Relaxed structures: Mg2Pd3Sn

Films of Mg2Pd3Sn were cut with (10-10) or (11-20) faces. Each has the bulk's composition, and bare surfaces. Indices refer to the conventional cell of the ordered crystal (P-3m1). On the cubic axes of the simpler crystal in which Mg and Sn aren't told apart, (10-10) is of the type {211} and (11-20) is of the type {110}. The in-plane lattice was held at the bulk's, and all atoms relaxed.

Mg2Pd3Sn (P-3m1), relaxed in r2SCAN+D3(BJ):
{"group": "P-3m1", "cell": {"a": 4.496, "c": 5.495}, "sites": [["Mg", "2d", "1/3", "2/3", 0.163], ["Pd", "1a", 0, 0, 0], ["Pd", "2d", "1/3", "2/3", 0.6702], ["Sn", "1b", 0, 0, 0.5]]}

The (10-10) surface of Mg2Pd3Sn (P-3m1), 11.7 Å film, relaxed in r2SCAN+D3(BJ):
18
Lattice="4.4964 0 0 0 5.4944 0 0 0 23.4095" pbc="T T F"
Mg 0 0.9 6.572
Pd 0 3.738 6.763
Sn 2.248 2.726 7.675
Pd 2.248 5.477 7.808
Pd 0 1.757 9.134
Mg 0 4.566 9.179
Mg 2.248 0.849 10.4
Pd 2.248 3.579 10.371
Pd 0 0 11.705
Sn 0 2.747 11.705
Pd 2.248 1.915 13.039
Mg 2.248 4.645 13.009
Mg 0 0.928 14.23
Pd 0 3.737 14.276
Pd 2.248 0.017 15.602
Sn 2.248 2.768 15.735
Pd 0 1.757 16.647
Mg 0 4.594 16.838

The (11-20) surface of Mg2Pd3Sn (P-3m1), 11.3 Å film, relaxed in r2SCAN:
30
Lattice="5.5309 0 0 0 7.8442 0 0 0 22.0149" pbc="T T F"
Mg 4.582 1.312 6.43
Sn 2.765 3.922 6.35
Mg 0.949 6.532 6.43
Pd 0 3.922 6.6
Pd 1.779 1.386 6.671
Pd 3.752 6.458 6.671
Pd 0 0 8.73
Sn 2.765 0 8.731
Mg 0.88 2.642 8.773
Pd 3.681 2.632 8.76
Pd 1.85 5.212 8.76
Mg 4.651 5.202 8.773
Pd 1.826 1.28 11.007
Mg 4.632 1.311 11.007
Pd 0 3.922 11.007
Sn 2.765 3.922 11.007
Mg 0.899 6.533 11.007
Pd 3.705 6.564 11.007
Mg 0.88 2.642 13.242
Mg 4.651 5.202 13.242
Pd 0 0 13.285
Sn 2.765 0 13.284
Pd 3.681 2.632 13.255
Pd 1.85 5.212 13.255
Pd 1.779 1.386 15.344
Pd 3.752 6.458 15.344
Pd 0 3.922 15.415
Mg 4.582 1.312 15.585
Mg 0.949 6.532 15.585
Sn 2.765 3.922 15.665

The (11-20) surface of Mg2Pd3Sn (P-3m1), 11.3 Å film, relaxed in PBEsol:
30
Lattice="5.5066 0 0 0 7.8071 0 0 0 22.0149" pbc="T T F"
Mg 4.561 1.302 6.427
Sn 2.753 3.904 6.381
Mg 0.945 6.506 6.427
Pd 0 3.904 6.622
Pd 1.774 1.385 6.692
Pd 3.733 6.422 6.692
Pd 0 0 8.731
Sn 2.753 0 8.742
Mg 0.87 2.627 8.789
Pd 3.658 2.617 8.769
Pd 1.849 5.19 8.769
Mg 4.636 5.18 8.789
Pd 1.83 1.275 11.007
Mg 4.618 1.301 11.007
Pd 0 3.904 11.007
Sn 2.753 3.904 11.007
Mg 0.888 6.506 11.007
Pd 3.676 6.532 11.007
Mg 0.87 2.627 13.226
Pd 3.658 2.617 13.246
Pd 1.849 5.19 13.246
Mg 4.636 5.18 13.226
Pd 0 0 13.284
Sn 2.753 0 13.272
Pd 1.774 1.385 15.323
Pd 3.733 6.422 15.323
Pd 0 3.904 15.393
Mg 4.561 1.302 15.588
Sn 2.753 3.904 15.634
Mg 0.945 6.506 15.588

The (11-20) surface of Mg2Pd3Sn (P-3m1), 11.3 Å film, relaxed in r2SCAN+D3(BJ):
30
Lattice="5.4944 0 0 0 7.788 0 0 0 22.0149" pbc="T T F"
Mg 4.549 1.3 6.433
Sn 2.747 3.894 6.352
Mg 0.945 6.488 6.433
Pd 0 3.894 6.615
Pd 1.767 1.369 6.679
Pd 3.728 6.419 6.679
Pd 0 0 8.746
Sn 2.747 0 8.744
Mg 0.877 2.62 8.782
Pd 3.66 2.614 8.768
Pd 1.834 5.174 8.768
Mg 4.617 5.168 8.782
Pd 1.808 1.272 11.007
Mg 4.598 1.304 11.007
Pd 0 3.894 11.007
Sn 2.747 3.894 11.007
Mg 0.897 6.484 11.007
Pd 3.687 6.516 11.007
Mg 0.877 2.62 13.232
Pd 3.66 2.614 13.247
Pd 1.834 5.174 13.247
Mg 4.617 5.168 13.232
Pd 0 0 13.269
Sn 2.747 0 13.271
Pd 1.767 1.369 15.336
Pd 3.728 6.419 15.336
Pd 0 3.894 15.4
Mg 4.549 1.3 15.582
Mg 0.945 6.488 15.582
Sn 2.747 3.894 15.663
